Crystal record: VW2CN2 (C2)

The starting structure is that of WN (P-6m2), with 1/3 of the W replaced by V and 1/3 of the N replaced by C in one ordered arrangement.

Structure relaxed by r2SCAN in our DFT code. Relaxed separately: the hybrid HSE06 (our DFT code), PBEsol (our DFT code) and the machine-learned potential PET-OMAD-S.

Computing times, on virtual CPUs of a shared Intel Xeon server
Method | k-points | One run
r2SCAN (our DFT code) | 10×10×10 | 3.2 min on 2 CPUs
PBEsol (our DFT code) | 10×10×10 | 2.5 min on 1 CPU
rMGGAC (VASP) | 10×10×10 | not given
r2SCAN+D3(BJ)-ATM (our DFT code) | 10×10×10 | 2.4 min on 1 CPU
HSE06 (our DFT code) | 8×8×8 | 4.5 min on 4 CPUs
PET-OMAD-S | n/a | under 1 s on 1 CPU
PBEsol+DMFT (w2dynamics) | 10×10×10 | not given
One run is the wall time to compute the 6-atom cell from scratch, at fixed geometry with those k-points, plus any analysis of its bands, orbitals and charges, which differs between methods. DMFT's k-points and times are for primitive cells, which can have fewer atoms, and one run covers its bands and all the iterations of its loop.

The formation energy's elemental references include diamond-cubic C. HSE06 tends to make a metal's bands too wide and its moments too large, so a GGA is often nearer to measurement. The density of states is a broadened average over interpolated bands, and can be 20% or more from the value at the Fermi level itself. The k-mesh alone can make changes of about 3% in the density of states, so its trend here is hardly resolved. A review of the runs doubts the density of states from rMGGAC (VASP), as the run may have ended in a false, metastable or unconverged electronic or spin state.

Property | r2SCAN | HSE06 | PBEsol | PET-OMAD-S
Formation energy (eV/atom) | −0.626 | −0.559 | −0.674 | −0.674
Volume per atom (Å³) | 9.72 | 9.57 | 9.59 | 9.62
Bulk modulus (GPa) | n/a | 411 | 394 | 357
Density of states at E_F (states/eV per atom) | 0.35 | 0.28 | 0.35 | n/a
Shear modulus (GPa) | n/a | 292 | 271 | 220
Debye temperature from elasticity (K) | n/a | 727 | 701 | 634
Highest phonon at Γ (cm⁻¹) | 723 | 750 | 731 | 726

It has no band gap in r2SCAN, and the states at the Fermi level are mainly V d and W d. It has none in HSE06 either. Dynamical mean-field theory (PBEsol+DMFT in w2dynamics; U = 5.8 eV and J = 0.64 eV on V d; a static U of 6 eV on N p) describes the paramagnet at 600 K. Such results depend on U and J, and some true Mott insulators stay metals. The paramagnet is a Fermi liquid. It has a mass enhancement of 1.1 and no large unscreened d moment.

At 0 K, r2SCAN finds no imaginary vibration at the zone centre.

The crystal is monoclinic (C2). Its primitive cell in extended XYZ format, in Å:
6
Lattice="3.1199 -2.4637 0.051 3.1199 2.4637 0.051 -1.2201 0 3.7747" pbc="T T T"
C 3.12 -2.451 0.051
N 3.758 -0.006 1.328
N 1.262 -0.006 2.549
V 2.51 -1.645 1.938
W 3.157 0.822 3.207
W 1.862 0.822 0.669